Relaxed structures: Mg3Au2Zn4

In Mg3Au2Zn4, one Zn atom in 16 (next to 2 Au, 6 Mg and 2 Zn) was replaced by Li, Cd or Hg. All runs used one cell of 36 atoms, in which the atoms and the lattice relaxed.

Mg3Au2Zn4 (C2/m), relaxed in PBEsol:
{"group": "C2/m", "cell": {"a": 12.78, "b": 4.271, "c": 6.044, "beta": 108.57}, "sites": [["Au", "4i", 0.1422, 0.5, 0.1839], ["Mg", "2a", 0, 0, 0], ["Mg", "4i", 0.142, 0, 0.5158], ["Zn", "4i", 0.0389, 0.5, 0.7136], ["Zn", "4i", 0.2498, 0.5, 0.8651]]}

Li substituting for Zn (next to 2 Au, 6 Mg and 2 Zn) in Mg3Au2Zn4 (C2/m), 1 in 16, relaxed in r2SCAN:
36
Lattice="2.0746 4.2934 -5.7235 2.0746 -4.2934 -5.7235 -12.815 0 -0.22" pbc="T T T"
Mg 4.045 0 -11.379
Zn -5.892 0 -11.088
Au -0.844 0 -10.462
Li -3.443 0 -9.951
Mg -7.89 0 -8.693
Mg 1.326 0 -8.685
Mg -1.495 -2.14 -8.588
Mg -1.495 2.14 -8.588
Zn -9.651 -2.172 -7.526
Zn -3.182 0 -7.467
Zn -9.651 2.172 -7.526
Au -5.699 0 -7.041
Au 0.617 -2.15 -6.772
Au 0.617 2.15 -6.772
Zn -7.2 -2.127 -6.612
Zn -0.844 0 -6.574
Zn -7.2 2.127 -6.612
Mg -4.272 -2.141 -5.867
Mg -4.272 2.141 -5.867
Mg 2.041 0 -5.701
Zn -7.797 0 -5.207
Zn -1.386 -2.159 -4.971
Zn -1.386 2.159 -4.971
Au -9.298 -2.125 -4.862
Au -9.298 2.125 -4.862
Au -2.85 0 -4.739
Zn -5.398 0 -4.266
Zn 1.006 -2.132 -4.034
Zn 1.006 2.132 -4.034
Mg -7.217 -2.038 -3.059
Mg -7.217 2.038 -3.059
Mg -9.971 0 -2.965
Mg -0.741 0 -2.936
Zn -5.344 0 -1.786
Au -7.844 0 -1.119
Zn -2.974 0 -0.867

Li substituting for Zn (next to 2 Au, 6 Mg and 2 Zn) in Mg3Au2Zn4 (C2/m), 1 in 16, relaxed in PBEsol:
36
Lattice="1.9667 4.3048 -5.5633 1.9667 -4.3048 -5.5633 -12.8093 0 -0.4533" pbc="T T T"
Mg 3.845 0 -11.072
Zn -6.107 0 -10.901
Au -1.099 0 -10.271
Li -3.701 0 -9.717
Mg -8.051 0 -8.61
Mg 1.123 0 -8.536
Mg -1.641 -2.111 -8.389
Mg -1.641 2.111 -8.389
Zn -9.702 -2.19 -7.54
Zn -9.702 2.19 -7.54
Zn -3.208 0 -7.293
Au -5.753 0 -7.103
Au 0.544 -2.157 -6.661
Au 0.544 2.157 -6.661
Zn -7.264 -2.131 -6.555
Zn -7.264 2.131 -6.555
Zn -0.888 0 -6.324
Mg -4.383 -2.144 -5.827
Mg -4.383 2.144 -5.827
Mg 1.957 0 -5.564
Zn -7.951 0 -5.305
Zn -1.535 -2.175 -4.939
Au -9.434 -2.132 -4.897
Au -9.434 2.132 -4.897
Zn -1.535 2.175 -4.939
Au -3.002 0 -4.606
Zn -5.571 0 -4.363
Zn 0.845 -2.145 -3.959
Zn 0.845 2.145 -3.959
Mg -7.277 -2.007 -3.181
Mg -7.277 2.007 -3.181
Mg -9.999 0 -3.035
Mg -0.792 0 -2.937
Zn -5.324 0 -1.889
Au -7.825 0 -1.212
Zn -2.949 0 -0.915

Cd substituting for Zn (next to 2 Au, 6 Mg and 2 Zn) in Mg3Au2Zn4 (C2/m), 1 in 16, relaxed in r2SCAN:
36
Lattice="1.8955 4.357 -5.4427 1.8955 -4.357 -5.4427 -12.9758 0 -0.6674" pbc="T T T"
Mg 3.759 0 -10.885
Zn -6.306 0 -10.668
Au -1.18 0 -10.293
Cd -3.855 0 -9.259
Mg -8.255 0 -8.592
Mg 1 0 -8.531
Mg -1.722 -1.86 -8.172
Mg -1.722 1.86 -8.172
Zn -9.855 -2.22 -7.694
Zn -9.855 2.22 -7.694
Au -5.834 0 -7.164
Au 0.551 -2.201 -6.654
Au 0.551 2.201 -6.654
Zn -7.467 -2.162 -6.577
Zn -3.193 0 -6.59
Zn -7.467 2.162 -6.577
Mg -10.987 0 -6.209
Zn -0.747 0 -6.038
Mg -4.626 -2.212 -5.727
Mg -4.626 2.212 -5.727
Zn -8.275 0 -5.47
Zn -1.786 -2.099 -5.057
Zn -1.786 2.099 -5.057
Au -9.712 -2.188 -4.989
Au -9.712 2.188 -4.989
Zn -5.948 0 -4.556
Zn 0.67 -2.148 -4.011
Au -3.434 0 -3.968
Zn 0.67 2.148 -4.011
Mg -7.512 -1.984 -3.324
Mg -7.512 1.984 -3.324
Mg -10.143 0 -3.159
Mg -0.817 0 -2.989
Zn -5.415 0 -2.1
Au -7.934 0 -1.348
Zn -2.949 0 -1.165

Cd substituting for Zn (next to 2 Au, 6 Mg and 2 Zn) in Mg3Au2Zn4 (C2/m), 1 in 16, relaxed in PBEsol:
36
Lattice="1.8653 4.3486 -5.3965 1.8653 -4.3486 -5.3965 -12.9292 0 -0.7175" pbc="T T T"
Zn -6.341 0 -10.634
Au -1.239 0 -10.235
Cd -3.889 0 -9.224
Mg -8.252 0 -8.553
Mg 0.938 0 -8.49
Mg -1.762 -1.864 -8.118
Mg -1.762 1.864 -8.118
Zn -9.82 -2.219 -7.681
Zn -9.82 2.219 -7.681
Au -5.843 0 -7.129
Au 0.537 -2.191 -6.627
Zn -3.216 0 -6.572
Au 0.537 2.191 -6.627
Zn -7.458 -2.156 -6.548
Zn -7.458 2.156 -6.548
Mg -10.979 0 -6.208
Zn -0.776 0 -6.023
Mg -4.635 -2.201 -5.706
Mg -4.635 2.201 -5.706
Zn -8.268 0 -5.452
Au -9.714 -2.18 -4.981
Zn -1.805 -2.092 -5.03
Zn -1.805 2.092 -5.03
Au -9.714 2.18 -4.981
Zn -5.944 0 -4.532
Zn 0.624 -2.157 -3.981
Au -3.427 0 -3.964
Zn 0.624 2.157 -3.981
Mg -7.49 -1.989 -3.339
Mg -7.49 1.989 -3.339
Mg -10.098 0 -3.155
Mg -0.824 0 -2.992
Zn -5.384 0 -2.096
Au -7.894 0 -1.366
Zn -2.921 0 -1.139
Mg -0.032 0 -0.004

Hg substituting for Zn (next to 2 Au, 6 Mg and 2 Zn) in Mg3Au2Zn4 (C2/m), 1 in 16, relaxed in r2SCAN:
36
Lattice="2.1063 4.2636 -5.8373 2.1063 -4.2636 -5.8373 -12.8596 0 -0.1689" pbc="T T T"
Mg 4.169 0 -11.652
Zn -5.76 0 -11.173
Au -0.63 0 -10.719
Hg -3.36 0 -9.971
Mg -7.895 0 -8.856
Mg 1.396 0 -8.84
Mg -1.429 -2.114 -8.747
Mg -1.429 2.114 -8.747
Zn -9.703 -2.145 -7.696
Zn -9.703 2.145 -7.696
Zn -3.238 0 -7.406
Au -5.792 0 -6.979
Au 0.647 -2.128 -6.9
Au 0.647 2.128 -6.9
Zn -7.305 -2.117 -6.826
Zn -7.305 2.117 -6.826
Zn -0.833 0 -6.658
Mg -10.729 0 -6.031
Mg -4.354 -2.169 -5.892
Mg -4.354 2.169 -5.892
Zn -1.33 -2.104 -5.06
Zn -7.775 0 -5.145
Zn -1.33 2.104 -5.06
Au -9.284 -2.127 -4.957
Au -9.284 2.127 -4.957
Au -2.861 0 -4.763
Zn 1.062 -2.108 -4.155
Zn -5.392 0 -4.229
Zn 1.062 2.108 -4.155
Mg -7.223 -2.132 -3.079
Mg -7.223 2.132 -3.079
Mg -10.037 0 -3.044
Mg -0.722 0 -2.983
Zn -5.369 0 -1.755
Au -7.918 0 -1.284
Zn -2.955 0 -0.911

Hg substituting for Zn (next to 2 Au, 6 Mg and 2 Zn) in Mg3Au2Zn4 (C2/m), 1 in 16, relaxed in PBEsol:
36
Lattice="2.033 4.2749 -5.7106 2.033 -4.2749 -5.7106 -12.8394 0 -0.3195" pbc="T T T"
Mg 4.015 0 -11.393
Zn -5.908 0 -11.068
Au -0.788 0 -10.539
Hg -3.514 0 -9.833
Mg -7.974 0 -8.766
Mg 1.283 0 -8.708
Mg -1.537 -2.076 -8.569
Mg -1.537 2.076 -8.569
Zn -9.727 -2.157 -7.665
Zn -9.727 2.157 -7.665
Zn -3.257 0 -7.273
Au -5.824 0 -6.955
Zn -7.331 -2.124 -6.773
Au 0.593 -2.131 -6.792
Zn -7.331 2.124 -6.773
Au 0.593 2.131 -6.792
Zn -0.867 0 -6.487
Mg -10.772 0 -6.064
Mg -4.414 -2.173 -5.842
Mg -4.414 2.173 -5.842
Zn -7.872 0 -5.197
Au -9.359 -2.137 -4.968
Zn -1.435 -2.109 -5.01
Au -9.359 2.137 -4.968
Zn -1.435 2.109 -5.01
Au -2.96 0 -4.637
Zn -5.503 0 -4.252
Zn 0.959 -2.104 -4.089
Zn 0.959 2.104 -4.089
Mg -7.254 -2.13 -3.155
Mg -7.254 2.13 -3.155
Mg -10.052 0 -3.083
Mg -0.749 0 -2.968
Zn -5.33 0 -1.793
Au -7.883 0 -1.374
Zn -2.922 0 -0.925
